Computed properties of SrTiNi2Sb2 (R3m)

The starting structure is that of YNiSb (F-43m), with Y replaced by equal parts of Sr and Ti in one ordered arrangement.

How was it computed?
Structure relaxed by PBE in the program VASP. Relaxed separately: the machine-learned potential MACE-MPA-0.

Computing times, on virtual CPUs of a shared server
Method | k-points | One run
PBE (VASP) | 9×9×9 | 4.4 min on 2 CPUs
MACE-MPA-0 | n/a | under 1 s on 1 CPU
One run is the wall time to compute the 6-atom cell from scratch, at fixed geometry with those k-points, plus any analysis of its bands, orbitals and charges, which differs between methods.

The density of states is a broadened average over interpolated bands, and can be 20% or more from the value at the Fermi level itself. The properties listed below are for a state with no moment on Ni.

Where are the atoms?
data_SrTiNi2Sb2
_symmetry_space_group_name_H-M 'R3m'
_symmetry_Int_Tables_number 160
_cell_length_a 4.316
_cell_length_b 4.316
_cell_length_c 24.22
_cell_angle_alpha 90
_cell_angle_beta 90
_cell_angle_gamma 120
loop_
_atom_site_label
_atom_site_fract_x
_atom_site_fract_y
_atom_site_fract_z
Ti1 0 0 0.7472
Ni1 0 0 0.1134
Ni2 0 0 0.653
Sr1 0 0 0.2458
Sb1 0 0 0.0078
Sb2 0 0 0.483

What does the calculation predict?
Formation energy (eV/atom): PBE gives −0.601, MACE-MPA-0 gives −0.620
Volume per atom (Å³): PBE gives 21.70, MACE-MPA-0 gives 21.69
Bulk modulus (GPa): MACE-MPA-0 gives 68
Density of states at E_F (states/eV per atom): PBE gives 0.32

It has no band gap in PBE.

What is known of its stability?
At 0 K, MACE-MPA-0 finds no imaginary vibration in a supercell of 24 atoms.